Crystal record: Hg3FeO3F3 (P1)

The starting structure is that of Na3MoO3F3 (R3), with Mo replaced by Fe, and Na replaced by Hg.

Method
VASP relaxed the atoms and the lattice in PBE+U, with PBE PAW potentials (O, F, Fe_pv, Hg), a 520 eV cutoff, Gaussian smearing of 0.05 eV, U = 5.3 eV on Fe d and 4×4×3 k-points along the computed cell's own vectors. r2SCAN was run once at that geometry, with no U, from the same starting spins. The spins are collinear and spin–orbit coupling is left out, so no moment has an orbital part. An atom's moment is the part within a sphere round it, so the atoms' moments needn't add up to the cell's. In a test, such moments on V to Ni lay typically 0.2 to 0.4 μB from measured ordered moments. In a test, a search of spin orders like the one below ended with antiparallel spins for three in four known antiferromagnets, and with parallel ones for seven in eight ferromagnets.

Computing times, on virtual CPUs of a shared server
Method | k-points | Work | Runs | Total CPU time
PBE+U (VASP) | 4×4×3 | 1 cell of 20 atoms, relaxed | 9 | 7.4 h
r2SCAN (VASP) | 4×4×3 | 1 cell of 20 atoms, fixed geometry | 1 | 1.9 h
A total includes any relaxation, mostly from another method's geometry, and further runs for band edges, spin states, other properties or references, whose cells and meshes can differ.

The relaxed crystal lies within 0.1 Å of the higher symmetry R3. In a test of crystals so near a higher symmetry, about one in twenty had stopped over 1 meV per atom short of its minimum. In a metal, r2SCAN tends to overstate moments. The PBE+U formation energy is against the pure elements, each relaxed by the same method but with no U on Fe. It includes the fitted corrections of Wang et al. (2021) that the Materials Project uses: −0.687 eV for each O, −0.462 eV for each F and −2.256 eV for each Fe. In a test on known compounds, such values lay typically 0.05 eV per atom from measured enthalpies, and over 0.18 in one case of ten. It doesn't show whether the crystal is stable against other compounds.

Structure
The crystal is triclinic (P1). Its 20-atom cell in POSCAR format:
Hg3FeO3F3
1.0
2.8884 -5.0025 0.0033
-2.8998 -1.6706 -5.2438
5.7455 3.3204 -5.2073
O F Fe Hg
6 6 2 6
Direct
0.1165 0.0521 0.7851
0.6806 0.2551 0.5844
0.2013 0.3728 0.4684
0.6165 0.5521 0.2851
0.1806 0.7551 0.0844
0.7013 0.8728 0.9684
0.8917 0.0406 0.2424
0.774 0.7059 0.5746
0.3359 0.8156 0.4663
0.3917 0.5406 0.7424
0.274 0.2059 0.0746
0.8359 0.3156 0.9663
0.0002 0.0066 0.0032
0.5002 0.5066 0.5032
0 0.5429 0.2709
0 0.0344 0.518
0.9999 0.4255 0.7126
0.5 0.0429 0.7709
0.5 0.5344 0.018
0.4999 0.9255 0.2126

Spin moments in μB, in the same order of atoms:
PBE+U: 0.07 −0.08 −0.08 −0.07 0.08 0.08 0.02 −0.03 −0.03 −0.02 0.03 0.03 4.28 −4.28 −0.01 −0.01 0.00 0.01 0.01 0.00
r2SCAN: 0.11 −0.12 −0.12 −0.11 0.12 0.12 0.03 −0.04 −0.03 −0.03 0.04 0.03 4.07 −4.07 −0.01 −0.01 0.00 0.01 0.01 0.00

Results
Property | Method and value
Net spin moment of the 20-atom cell | PBE+U gives 0.00 μB, r2SCAN gives 0.00 μB
Formation energy | PBE+U gives −1.317 eV/atom
Volume | PBE+U gives 15.08 Å³ per atom

In PBE+U the state given has antiparallel spins that cancel, and no gap or one of under 0.1 eV. Its spins started with sizes of 5 μB on Fe. The cell was doubled to hold this order. The crystal was first relaxed from a start with parallel spins, and two other patterns of signs were then tried at that geometry. The lower lay 20 meV per atom of Fe below the first state, so it was relaxed in its turn and is the one given. The first had parallel spins, with a net moment of 9.96 μB for this cell. An order that wasn't tried may lie lower. The relaxation kept the symmetry of the atoms and their starting spins. Any distortions of under 0.02 Å were then averaged out. The crystal started in the space group R3 and ended in P1. That change may belong to this one state at 0 K, and need not be seen in a sample.